Relaxed structures: Ba3Y4O9

In Ba3Y4O9, one Y atom in 8 (site 2 of 4) was replaced by K or Eu. All runs used one cell of 32 atoms, in which the atoms and the lattice relaxed.

K substituting for Y (site 2 of 4) in Ba3Y4O9 (R3), 1 in 8, spin-polarized, relaxed in PBEsol:
32
Lattice="6.1024 0.0189 -0.0416 -3.0349 5.2893 0.0763 -3.1715 -1.5988 16.9878" pbc="T T T"
Y 3.133 1.725 0.793
Ba 0.105 3.476 1.64
O -1.175 1.201 2.046
O 1.815 0.41 2.062
O 2.72 3.512 2.076
Y 0.054 -0.032 3.386
Ba 3.056 1.689 4.152
O 4.516 -0.188 4.872
O 0.775 1.343 5.006
O -2.651 3.856 5.266
K -0.144 3.553 6.045
Y -0.117 0.149 6.742
O 4.243 -0.208 8.008
O 0.309 1.882 8.121
O -1.93 4.264 8.19
Ba -3.172 1.972 8.53
Y -0.092 3.74 9.321
Ba -0.095 0.197 10.349
O 2.579 0.198 10.65
O -1.399 2.512 10.719
O 1.635 3.196 10.683
Y -3.126 1.94 11.961
Ba -0.066 3.71 12.728
O -1.902 0.713 13.519
O 1.321 1.474 13.492
O -2.687 3.59 13.55
Y -0.065 0.155 14.578
Y -3.114 1.907 15.101
O 1.269 1.266 16.326
O -1.698 0.725 16.361
O -2.795 3.708 16.393
Ba -6.126 3.648 17.01

Eu substituting for Y (site 2 of 4) in Ba3Y4O9 (R3), 1 in 8, spin-polarized, relaxed in PBEsol:
32
Lattice="6.0599 0 0 -3.03 5.248 0 -3.03 -1.7493 16.8957" pbc="T T T"
Y 3.03 1.749 0.829
Ba 0 3.499 1.844
O 1.708 0.506 2.108
O 4.768 1.226 2.108
O 2.614 3.516 2.108
Y 0 0 3.429
Ba 3.03 1.749 4.213
O 4.408 -0.384 4.972
O 0.493 1.623 4.972
O -1.871 4.009 4.972
Eu 0 3.499 6.098
Y 0 0 6.602
O 4.329 -0.583 7.849
O 0.36 1.791 7.849
O -1.659 4.041 7.849
Ba -3.03 1.749 8.464
Y 0 3.499 9.294
Ba 0 0 10.35
O 2.623 0.012 10.582
O -1.322 2.266 10.582
O 1.728 2.97 10.582
Y -3.03 1.749 11.89
Ba 0 3.499 12.678
O -1.812 0.537 13.42
O 1.371 1.3 13.42
O -2.589 3.41 13.42
Y 0 0 14.539
Y -3.03 1.749 15.042
O -1.638 0.548 16.263
O 1.293 1.145 16.263
O -2.685 3.556 16.263
Ba -3.03 -1.749 16.894

Eu substituting for Y (site 2 of 4) in Ba3Y4O9 (R3), 1 in 8, spin-polarized, relaxed in r2SCAN:
32
Lattice="6.1088 0 0 -3.0544 5.2903 0 -3.0544 -1.7634 17.0053" pbc="T T T"
Y 3.054 1.763 0.834
Ba 0 3.527 1.887
O 1.713 0.525 2.119
O 4.798 1.221 2.119
O 2.653 3.544 2.119
Y 0 0 3.45
Ba 3.054 1.763 4.244
O 4.447 -0.398 4.996
O 0.486 1.639 4.996
O -1.878 4.05 4.996
Eu 0 3.527 6.137
Y 0 0 6.646
O 4.384 -0.627 7.897
O 0.319 1.807 7.897
O -1.649 4.11 7.897
Ba -3.054 1.763 8.516
Y 0 3.527 9.358
Ba 0 0 10.456
O 2.665 0.012 10.651
O -1.343 2.302 10.651
O 1.732 2.977 10.651
Y -3.054 1.763 11.967
Ba 0 3.527 12.77
O -1.811 0.56 13.5
O 1.391 1.289 13.5
O -2.634 3.442 13.5
Y 0 0 14.635
Y -3.054 1.763 15.142
O -1.638 0.572 16.362
O 1.315 1.133 16.362
O -2.731 3.586 16.362
Ba 3.054 -1.763 17
